Relaxed structures: Cu2GaAlO4

One point defect at a time was put into strained Cu2GaAlO4: Al vacancy; Cu vacancy; H interstitial. The perfect cell has 32 atoms. Its lattice was held, and the atoms relaxed.

A neutral H interstitial in Cu2GaAlO4 (C2/m), under +2.4% of biaxial strain in the (10-10) plane, 32-atom cell, spin-polarized, relaxed in PBEsol:
33
Lattice="-2.9791 0.002 -4.9603 -2.9791 -0.002 4.9603 -2.9791 11.621 -0.0047" pbc="T T T"
O -4.489 6.876 -4.152
O -2.979 1.017 -3.301
Cu -2.979 2.902 -3.304
Al -4.469 0.04 -2.481
Ga -4.469 5.837 -2.482
O -5.958 6.91 -1.66
Cu -5.958 8.788 -1.652
O -5.958 10.671 -1.655
O -2.979 6.877 -1.64
O -4.462 1.013 -0.833
O -1.497 1.013 -0.833
Cu -4.473 2.894 -0.844
Cu -1.485 2.894 -0.844
O -4.478 4.77 -0.828
Al -2.979 0.039 -0.001
Al -5.958 0.051 0.002
Ga -5.958 5.836 -0.002
Ga -2.979 5.802 -0.001
O -4.448 6.874 0.808
Cu -7.461 8.784 0.817
Cu -4.455 8.784 0.817
O -7.465 10.701 0.816
O -4.451 10.701 0.816
H -5.958 8.765 1.619
O -2.979 1.003 1.651
Cu -2.979 2.889 1.66
O -5.958 4.78 1.658
O -2.979 4.766 1.669
Al -4.468 0.038 2.479
Ga -4.469 5.835 2.478
Cu -5.958 8.783 3.324
O -5.958 10.697 3.321
O -4.459 4.768 4.132
